Relaxed structures: Sn2GeSiO8

One point defect at a time was put into Sn2GeSiO8: O vacancy (next to 1 Si); Ge-on-Sn antisite (site 1 of 2); Ge-on-Sn antisite (site 2 of 2). The perfect cell has 24 atoms. Its lattice was held, and the atoms relaxed.

A neutral O vacancy (next to 1 Si) in Sn2GeSiO8 (Pmmm), 24-atom cell, relaxed in PBE (VASP):
23
Lattice="6.0696 0 0 0 -6.5788 0 -3.0348 0 -6.4241" pbc="T T T"
Sn 1.654 -3.293 -6.384
Sn -1.657 -3.293 -6.224
O 0.038 -3.293 -4.954
O 2.982 -0.004 -4.6
O -0.029 -0.004 -4.547
O 4.333 -4.475 -3.301
O 1.673 -4.434 -3.28
Si 0.318 -3.293 -3.27
O 1.673 -2.152 -3.28
O 4.333 -2.111 -3.301
Sn 1.505 -0.004 -3.236
Sn 4.483 -0.004 -3.239
Si 3.139 -3.293 -2.895
O -0.03 -0.004 -1.922
O 2.985 -0.004 -1.873
O 0.009 -3.293 -1.637
O 3.014 -3.293 -1.205
O 1.493 -5.378 -0.012
O 4.53 -5.379 -0.032
O 1.493 -1.209 -0.012
O 4.53 -1.207 -0.032
Ge 3.006 -0.004 -0.013
Ge 6.042 -0.004 -0.031

A neutral Ge-on-Sn antisite (site 1 of 2) in Sn2GeSiO8 (Pmmm), 24-atom cell, relaxed in PBE (VASP):
{"group": "Cmmm", "cell": {"a": 6.07, "b": 12.848, "c": 6.579}, "sites": [["Ge", "2b", 0, 0.5, 0], ["Ge", "4e", 0.25, 0.25, 0], ["O", "4k", 0, 0, 0.3245], ["O", "4l", 0, 0.5, 0.3196], ["O", "8n", 0, 0.2432, 0.1829], ["O", "8p", 0.2317, 0.4005, 0], ["O", "8q", 0.2478, 0.3588, 0.5], ["Si", "4h", 0.2467, 0.5, 0.5], ["Sn", "2a", 0, 0, 0], ["Sn", "4j", 0, 0.2488, 0.5]]}

A neutral Ge-on-Sn antisite (site 2 of 2) in Sn2GeSiO8 (Pmmm), 24-atom cell, relaxed in PBE (VASP):
{"group": "Cmmm", "cell": {"a": 6.07, "b": 12.848, "c": 6.579}, "sites": [["Ge", "2d", 0, 0, 0.5], ["Ge", "4g", 0.2475, 0, 0], ["O", "4k", 0, 0, 0.1925], ["O", "4l", 0, 0.5, 0.1835], ["O", "8n", 0, 0.2551, 0.3259], ["O", "8p", 0.2471, 0.1459, 0], ["O", "8q", 0.2342, 0.1042, 0.5], ["Si", "4f", 0.25, 0.25, 0.5], ["Sn", "2c", 0, 0.5, 0.5], ["Sn", "4i", 0, 0.2518, 0]]}
